Relaxed structures: KLuS2

Biaxial strain was applied to KLuS2 in the (10-10) plane. Positive strain is tensile. The atoms and the rest of the lattice relaxed, so that the only stress is the imposed one.

KLuS2 (R-3m), relaxed in r2SCAN+rVV10 (VASP):
{"group": "R-3m", "cell": {"a": 3.936, "c": 21.807}, "sites": [["K", "3a", 0, 0, 0], ["Lu", "3b", 0, 0, 0.5], ["S", "6c", 0, 0, 0.2337]]}

KLuS2 (R-3m), relaxed in PBEsol+D3(BJ) (SIESTA):
{"group": "R-3m", "cell": {"a": 3.858, "c": 21.325}, "sites": [["K", "3a", 0, 0, 0], ["Lu", "3b", 0, 0, 0.5], ["S", "6c", 0, 0, 0.2348]]}

KLuS2 (R-3m), -3% biaxial strain in the (10-10) plane, relaxed in r2SCAN (our DFT code):
{"group": "C2/m", "cell": {"a": 6.965, "b": 3.833, "c": 7.418, "beta": 107.29}, "sites": [["K", "2a", 0, 0, 0], ["Lu", "2d", 0, 0.5, 0.5], ["S", "4i", 0.2337, 0, 0.7033]]}

KLuS2 (R-3m), -3% biaxial strain in the (10-10) plane, relaxed in PBEsol (our DFT code):
{"group": "C2/m", "cell": {"a": 6.893, "b": 3.792, "c": 7.348, "beta": 107.21}, "sites": [["K", "2a", 0, 0, 0], ["Lu", "2d", 0, 0.5, 0.5], ["S", "4i", 0.2343, 0, 0.7042]]}

KLuS2 (R-3m), -3% biaxial strain in the (10-10) plane, relaxed in PBEsol+D3(BJ) (SIESTA):
{"group": "C2/m", "cell": {"a": 6.815, "b": 3.742, "c": 7.217, "beta": 107.2}, "sites": [["K", "2a", 0, 0, 0], ["Lu", "2d", 0, 0.5, 0.5], ["S", "4i", 0.2355, 0, 0.7079]]}

KLuS2 (R-3m), -1.5% biaxial strain in the (10-10) plane, relaxed in r2SCAN (our DFT code):
{"group": "C2/m", "cell": {"a": 6.903, "b": 3.892, "c": 7.535, "beta": 107.32}, "sites": [["K", "2a", 0, 0, 0], ["Lu", "2d", 0, 0.5, 0.5], ["S", "4i", 0.2334, 0, 0.7013]]}

KLuS2 (R-3m), -1.5% biaxial strain in the (10-10) plane, relaxed in PBEsol (our DFT code):
{"group": "C2/m", "cell": {"a": 6.83, "b": 3.85, "c": 7.465, "beta": 107.28}, "sites": [["K", "2a", 0, 0, 0], ["Lu", "2d", 0, 0.5, 0.5], ["S", "4i", 0.2339, 0, 0.7022]]}

KLuS2 (R-3m), -1.5% biaxial strain in the (10-10) plane, relaxed in PBEsol+D3(BJ) (SIESTA):
{"group": "C2/m", "cell": {"a": 6.747, "b": 3.8, "c": 7.333, "beta": 107.29}, "sites": [["K", "2a", 0, 0, 0], ["Lu", "2d", 0, 0.5, 0.5], ["S", "4i", 0.2351, 0, 0.7061]]}

KLuS2 (R-3m), +1.5% biaxial strain in the (10-10) plane, relaxed in r2SCAN (our DFT code):
{"group": "C2/m", "cell": {"a": 6.79, "b": 4.011, "c": 7.766, "beta": 107.36}, "sites": [["K", "2a", 0, 0, 0], ["Lu", "2d", 0, 0.5, 0.5], ["S", "4i", 0.2327, 0, 0.6972]]}

KLuS2 (R-3m), +1.5% biaxial strain in the (10-10) plane, relaxed in PBEsol (our DFT code):
{"group": "C2/m", "cell": {"a": 6.715, "b": 3.968, "c": 7.696, "beta": 107.36}, "sites": [["K", "2a", 0, 0, 0], ["Lu", "2d", 0, 0.5, 0.5], ["S", "4i", 0.2329, 0, 0.6982]]}

KLuS2 (R-3m), +1.5% biaxial strain in the (10-10) plane, relaxed in PBEsol+D3(BJ) (SIESTA):
{"group": "C2/m", "cell": {"a": 6.62, "b": 3.916, "c": 7.565, "beta": 107.51}, "sites": [["K", "2a", 0, 0, 0], ["Lu", "2d", 0, 0.5, 0.5], ["S", "4i", 0.2344, 0, 0.7025]]}

KLuS2 (R-3m), +3% biaxial strain in the (10-10) plane, relaxed in r2SCAN (our DFT code):
{"group": "C2/m", "cell": {"a": 6.739, "b": 4.07, "c": 7.88, "beta": 107.36}, "sites": [["K", "2a", 0, 0, 0], ["Lu", "2d", 0, 0.5, 0.5], ["S", "4i", 0.2322, 0, 0.6952]]}

KLuS2 (R-3m), +3% biaxial strain in the (10-10) plane, relaxed in PBEsol (our DFT code):
{"group": "C2/m", "cell": {"a": 6.661, "b": 4.026, "c": 7.81, "beta": 107.39}, "sites": [["K", "2a", 0, 0, 0], ["Lu", "2d", 0, 0.5, 0.5], ["S", "4i", 0.2322, 0, 0.6961]]}

KLuS2 (R-3m), +3% biaxial strain in the (10-10) plane, relaxed in LDA (GPAW):
{"group": "C2/m", "cell": {"a": 6.571, "b": 3.977, "c": 7.678, "beta": 107.53}, "sites": [["K", "2a", 0, 0, 0], ["Lu", "2d", 0, 0.5, 0.5], ["S", "4i", 0.2331, 0, 0.6988]]}

KLuS2 (R-3m), +3% biaxial strain in the (10-10) plane, relaxed in r2SCAN+rVV10 (VASP):
{"group": "C2/m", "cell": {"a": 6.706, "b": 4.054, "c": 7.848, "beta": 107.45}, "sites": [["K", "2a", 0, 0, 0], ["Lu", "2d", 0, 0.5, 0.5], ["S", "4i", 0.2328, 0, 0.697]]}

KLuS2 (R-3m), +3% biaxial strain in the (10-10) plane, relaxed in PBEsol+D3(BJ) (SIESTA):
{"group": "C2/m", "cell": {"a": 6.561, "b": 3.974, "c": 7.681, "beta": 107.62}, "sites": [["K", "2a", 0, 0, 0], ["Lu", "2d", 0, 0.5, 0.5], ["S", "4i", 0.234, 0, 0.7006]]}

KLuS2 (R-3m), +3% biaxial strain in the (10-10) plane, other dimensions held, relaxed in r2SCAN (our DFT code):
{"group": "C2/m", "cell": {"a": 6.845, "b": 4.07, "c": 7.86, "beta": 106.87}, "sites": [["K", "2a", 0, 0, 0], ["Lu", "2d", 0, 0.5, 0.5], ["S", "4i", 0.2303, 0, 0.694]]}

KLuS2 (R-3m), +3% biaxial strain in the (10-10) plane, other dimensions held, relaxed in PBEsol (our DFT code):
{"group": "C2/m", "cell": {"a": 6.771, "b": 4.026, "c": 7.788, "beta": 106.84}, "sites": [["K", "2a", 0, 0, 0], ["Lu", "2d", 0, 0.5, 0.5], ["S", "4i", 0.2303, 0, 0.6948]]}

KLuS2 (R-3m), +3% biaxial strain in the (10-10) plane, other dimensions held, relaxed in PBEsol+D3(BJ) (SIESTA):
{"group": "C2/m", "cell": {"a": 6.682, "b": 3.974, "c": 7.653, "beta": 106.92}, "sites": [["K", "2a", 0, 0, 0], ["Lu", "2d", 0, 0.5, 0.5], ["S", "4i", 0.2317, 0, 0.6992]]}
